Relaxed structures: Sr3CaAg4

In Sr3CaAg4, one Ag atom in 16 was replaced by Cd, In or Pb. All runs used one cell of 32 atoms, in which the atoms and the lattice relaxed.

Sr3CaAg4 (P4/mmm), relaxed in r2SCAN:
{"group": "P4/mmm", "cell": {"a": 5.449, "c": 7.678}, "sites": [["Ag", "4i", 0, 0.5, 0.2634], ["Ca", "1d", 0.5, 0.5, 0.5], ["Sr", "1a", 0, 0, 0], ["Sr", "1b", 0, 0, 0.5], ["Sr", "1c", 0.5, 0.5, 0]]}

Sr3CaAg4 (P4/mmm), relaxed in PBEsol:
{"group": "P4/mmm", "cell": {"a": 5.371, "c": 7.568}, "sites": [["Ag", "4i", 0, 0.5, 0.2633], ["Ca", "1d", 0.5, 0.5, 0.5], ["Sr", "1a", 0, 0, 0], ["Sr", "1b", 0, 0, 0.5], ["Sr", "1c", 0.5, 0.5, 0]]}

Sr3CaAg4 (P4/mmm), relaxed in HSE06:
{"group": "P4/mmm", "cell": {"a": 5.535, "c": 7.818}, "sites": [["Ag", "4i", 0, 0.5, 0.2624], ["Ca", "1d", 0.5, 0.5, 0.5], ["Sr", "1a", 0, 0, 0], ["Sr", "1b", 0, 0, 0.5], ["Sr", "1c", 0.5, 0.5, 0]]}

Cd substituting for Ag in Sr3CaAg4 (P4/mmm), 1 in 16, relaxed in r2SCAN:
32
Lattice="5.4571 5.465 7.6939 -5.4571 5.465 -7.6939 -5.4571 -5.465 7.6939" pbc="T T T"
Sr -5.457 5.425 -3.822
Ag -5.457 2.733 -2.009
Ag -2.725 5.464 -2.025
Sr -8.165 2.733 -0.017
Sr -2.749 2.733 -0.017
Ag -8.208 0.024 2.027
Ag -2.706 0.024 2.027
Ag -5.457 2.733 2.031
Cd 0 2.733 2.019
Ag -2.706 5.441 2.027
Ag 0 8.198 2.019
Sr -5.457 -0.013 3.836
Ca -8.16 2.733 3.867
Ca -2.754 2.733 3.867
Sr 0 5.505 3.872
Ag 0 2.733 5.634
Ag -5.457 -2.733 5.7
Ag -2.732 -0.001 5.669
Ag -5.457 2.733 5.654
Ag -2.732 5.466 5.669
Ag 2.732 5.466 5.669
Sr -5.457 0.035 7.672
Sr 0 0.01 7.705
Sr -2.713 2.733 7.702
Sr 2.713 2.733 7.702
Sr -5.457 5.43 7.672
Sr 0 5.455 7.705
Ag -2.751 -0.024 9.721
Ag 0 2.733 9.713
Sr 0 0.013 11.53
Ca -2.713 2.733 11.531
Ca 2.713 2.733 11.531

Cd substituting for Ag in Sr3CaAg4 (P4/mmm), 1 in 16, relaxed in PBEsol:
32
Lattice="5.378 5.3844 7.5808 -5.378 5.3844 -7.5808 -5.378 -5.3844 7.5808" pbc="T T T"
Sr -5.378 5.344 -3.765
Ag -5.378 2.692 -1.981
Ag -2.686 5.385 -1.996
Sr -8.042 2.692 -0.02
Sr -2.714 2.692 -0.02
Ag -8.091 0.025 1.997
Ag -2.665 0.025 1.997
Ag -5.378 2.692 2.001
Cd 0 2.692 1.987
Ag -2.665 5.359 1.997
Ag 0 8.077 1.989
Sr -5.378 -0.015 3.78
Ca -8.036 2.692 3.813
Ca -2.72 2.692 3.813
Sr 0 5.425 3.816
Ag -5.378 -2.692 5.624
Ag -2.692 0 5.585
Ag -5.378 2.692 5.573
Ag 0 2.692 5.551
Ag -2.692 5.384 5.585
Ag 2.692 5.384 5.585
Sr -5.378 0.036 7.557
Sr 0 0.01 7.591
Sr -2.675 2.692 7.589
Sr 2.675 2.692 7.589
Sr -5.378 5.348 7.557
Sr 0 5.374 7.591
Ag -2.713 -0.025 9.578
Ag 0 2.692 9.567
Sr 0 0.015 11.361
Ca -2.675 2.692 11.362
Ca 2.675 2.692 11.362

Cd substituting for Ag in Sr3CaAg4 (P4/mmm), 1 in 16, relaxed in HSE06:
32
Lattice="5.5451 5.5515 7.8201 -5.5451 5.5515 -7.8201 -5.5451 -5.5515 7.8201" pbc="T T T"
Sr -5.545 5.513 -3.887
Ag -2.768 5.551 -2.052
Ag -5.545 2.776 -2.035
Sr -8.297 2.776 -0.016
Sr -2.793 2.776 -0.016
Cd 0 2.776 2.046
Ag 0 8.327 2.045
Ag -8.341 0.028 2.053
Ag -2.749 0.028 2.053
Ag -5.545 2.776 2.056
Ag -2.749 5.523 2.053
Sr -5.545 -0.014 3.899
Ca -8.292 2.776 3.928
Ca -2.798 2.776 3.928
Sr 0 5.59 3.933
Ag 0 2.776 5.729
Ag -5.545 -2.776 5.8
Ag -2.777 -0.001 5.768
Ag -5.545 2.776 5.757
Ag -2.777 5.552 5.768
Ag 2.777 5.552 5.768
Sr -5.545 0.031 7.801
Sr 0 0.011 7.832
Sr -2.757 2.776 7.829
Sr 2.757 2.776 7.829
Sr -5.545 5.521 7.801
Sr 0 5.54 7.832
Ag -2.796 -0.028 9.873
Ag 0 2.776 9.866
Sr 0 0.014 11.719
Ca -2.757 2.776 11.719
Ca 2.757 2.776 11.719

In substituting for Ag in Sr3CaAg4 (P4/mmm), 1 in 16, relaxed in r2SCAN:
32
Lattice="5.4597 5.467 7.6961 -5.4597 5.467 -7.6961 -5.4597 -5.467 7.6961" pbc="T T T"
Sr -5.46 5.428 -3.821
Ca -2.72 8.201 -3.836
Ag -5.46 2.734 -2.01
Ag -2.722 5.465 -2.026
Sr -8.172 2.734 -0.014
Sr -2.747 2.734 -0.014
Ag -8.209 0.021 2.029
Ag -2.71 0.021 2.029
Ag -5.46 2.734 2.037
In 0 2.734 2.003
Ag -2.71 5.447 2.029
Ag 0 8.201 2.021
Sr -5.46 -0.012 3.837
Ca -2.739 2.734 3.86
Sr 0 5.506 3.875
Ag -5.46 2.734 5.645
Ag 0 2.734 5.644
Ag -5.46 -2.734 5.695
Ag -2.738 -0.002 5.67
Ag -2.738 5.469 5.67
Ag 2.738 5.469 5.67
Sr -5.46 0.032 7.678
Sr 0 0.011 7.709
Sr -2.712 2.734 7.703
Sr 2.712 2.734 7.703
Sr -5.46 5.435 7.678
Sr 0 5.456 7.709
Ag -2.75 -0.021 9.725
Ag 0 2.734 9.72
Sr 0 0.012 11.533
Ca -2.714 2.734 11.537
Ca 2.714 2.734 11.537

In substituting for Ag in Sr3CaAg4 (P4/mmm), 1 in 16, relaxed in PBEsol:
32
Lattice="5.3812 5.3872 7.5819 -5.3812 5.3872 -7.5819 -5.3812 -5.3872 7.5819" pbc="T T T"
Sr -5.381 5.344 -3.761
Ag -5.381 2.694 -1.978
Ag -2.684 5.386 -1.996
Sr -8.048 2.694 -0.019
Sr -2.715 2.694 -0.019
Ag -8.099 0.029 1.999
Ag -2.663 0.029 1.999
Ag -5.381 2.694 2.005
In 0 2.694 1.973
Ag -2.663 5.358 1.999
Ag 0 8.081 1.989
Sr -5.381 -0.016 3.779
Ca -8.05 2.694 3.81
Ca -2.713 2.694 3.81
Sr 0 5.431 3.821
Ag -5.381 -2.694 5.627
Ag -2.697 -0.001 5.585
Ag -5.381 2.694 5.564
Ag 0 2.694 5.552
Ag -2.697 5.388 5.585
Ag 2.697 5.388 5.585
Sr -5.381 0.038 7.558
Sr 0 0.013 7.595
Sr -2.673 2.694 7.59
Sr 2.673 2.694 7.59
Sr -5.381 5.349 7.558
Sr 0 5.375 7.595
Ag -2.718 -0.029 9.581
Ag 0 2.694 9.57
Sr 0 0.016 11.361
Ca -2.675 2.694 11.364
Ca 2.675 2.694 11.364

In substituting for Ag in Sr3CaAg4 (P4/mmm), 1 in 16, relaxed in HSE06:
32
Lattice="5.5415 5.5498 7.825 -5.5415 5.5498 -7.825 -5.5415 -5.5498 7.825" pbc="T T T"
Sr -5.541 5.526 -3.894
Ag -2.761 5.547 -2.054
Ag -5.541 2.775 -2.044
Sr -8.307 2.775 -0.004
Sr -2.776 2.775 -0.004
In 0 2.775 2.029
Ag -8.327 0.019 2.057
Ag -2.756 0.019 2.057
Ag -5.541 2.775 2.068
Ag -2.756 5.531 2.057
Ag 0 8.325 2.054
Sr -5.541 -0.013 3.901
Ca -2.763 2.775 3.911
Ca 2.763 2.775 3.911
Sr 0 5.574 3.931
Ag -5.541 2.775 5.745
Ag 0 2.775 5.75
Ag -5.541 -2.775 5.79
Ag -2.78 -0.003 5.771
Ag -2.78 5.553 5.771
Ag 2.78 5.553 5.771
Sr -5.541 0.015 7.819
Sr 0 0.012 7.84
Sr -2.754 2.775 7.832
Sr 2.754 2.775 7.832
Sr -5.541 5.535 7.819
Sr 0 5.538 7.84
Ag -2.786 -0.019 9.882
Ag 0 2.775 9.878
Sr 0 0.013 11.726
Ca -2.753 2.775 11.729
Ca 2.753 2.775 11.729

Pb substituting for Ag in Sr3CaAg4 (P4/mmm), 1 in 16, relaxed in r2SCAN:
32
Lattice="5.4694 5.4764 7.7097 -5.4694 5.4764 -7.7097 -5.4694 -5.4764 7.7097" pbc="T T T"
Ca -8.202 2.738 -3.852
Ca -2.737 2.738 -3.852
Sr -5.469 5.442 -3.831
Ca -2.732 8.215 -3.846
Ag -5.469 2.738 -2.012
Ag -2.728 5.477 -2.036
Sr -5.469 -0.005 0.008
Sr -8.189 2.738 -0.015
Sr -2.75 2.738 -0.015
Ag -8.192 -0.028 2.04
Ag -2.747 -0.028 2.04
Ag -5.469 2.738 2.032
Pb 0 2.738 1.99
Ag -2.747 5.505 2.04
Ag 0 8.215 2.021
Sr -5.469 0.005 3.85
Sr -5.469 5.472 3.85
Ca -2.738 2.738 3.864
Sr 0 5.511 3.879
Ag -5.469 -2.738 5.641
Ag -2.742 0 5.673
Ag -5.469 2.738 5.664
Ag 0 2.738 5.711
Ag -2.742 5.476 5.673
Ag 2.742 5.476 5.673
Sr -5.469 0.035 7.691
Sr 0 0.005 7.718
Sr -2.722 2.738 7.711
Sr 2.722 2.738 7.711
Sr -5.469 5.441 7.691
Ag -2.723 0.028 9.75
Ag 0 2.738 9.765

Pb substituting for Ag in Sr3CaAg4 (P4/mmm), 1 in 16, relaxed in PBEsol:
32
Lattice="5.391 5.3971 7.5939 -5.391 5.3971 -7.5939 -5.391 -5.3971 7.5939" pbc="T T T"
Sr -5.391 5.355 -3.767
Ag -5.391 2.699 -1.98
Ag -2.689 5.398 -2.005
Sr -8.061 2.699 -0.021
Sr -2.721 2.699 -0.021
Ag -8.091 -0.007 2.008
Ag -2.691 -0.007 2.008
Ag -5.391 2.699 2.005
Pb 0 2.699 1.96
Ag -2.691 5.404 2.008
Ag 0 8.096 1.992
Sr -5.391 -0.008 3.787
Ca -8.069 2.699 3.815
Ca -2.713 2.699 3.815
Sr 0 5.439 3.827
Ag -5.391 -2.699 5.593
Ag -2.702 0.001 5.589
Ag -5.391 2.699 5.573
Ag 0 2.699 5.605
Ag -2.702 5.396 5.589
Ag 2.702 5.396 5.589
Sr -5.391 0.044 7.568
Sr 0 0.012 7.606
Sr -2.68 2.699 7.6
Sr 2.68 2.699 7.6
Sr -5.391 5.353 7.568
Sr 0 5.385 7.606
Ag -2.7 0.007 9.602
Ag 0 2.699 9.602
Sr 0 0.008 11.381
Ca -2.69 2.699 11.388
Ca 2.69 2.699 11.388

Pb substituting for Ag in Sr3CaAg4 (P4/mmm), 1 in 16, relaxed in HSE06:
32
Lattice="5.5468 5.5571 7.8361 -5.5468 5.5571 -7.8361 -5.5468 -5.5571 7.8361" pbc="T T T"
Ca -8.319 2.779 -3.915
Ca -2.775 2.779 -3.915
Sr -5.547 5.542 -3.907
Ag -2.766 5.555 -2.061
Ag -5.547 2.779 -2.048
Sr -5.547 -0.004 0.007
Sr -2.773 2.779 -0.003
Pb 0 2.779 2.019
Ag -8.3 -0.035 2.064
Ag -2.793 -0.035 2.064
Ag -5.547 2.779 2.062
Ag -2.793 5.592 2.064
Ag 0 8.336 2.054
Sr -5.547 0.004 3.915
Ca -2.754 2.779 3.911
Ca 2.754 2.779 3.911
Sr -5.547 5.553 3.915
Sr 0 5.572 3.929
Ag -5.547 -2.779 5.731
Ag -2.78 -0.002 5.776
Ag -5.547 2.779 5.765
Ag 0 2.779 5.821
Ag -2.78 5.559 5.776
Ag 2.78 5.559 5.776
Sr -2.774 -2.779 7.833
Sr -5.547 0.011 7.834
Sr 0 0.004 7.844
Sr -2.765 2.779 7.837
Sr 2.765 2.779 7.837
Sr -5.547 5.546 7.834
Ag -2.754 0.035 9.9
Ag 0 2.779 9.915
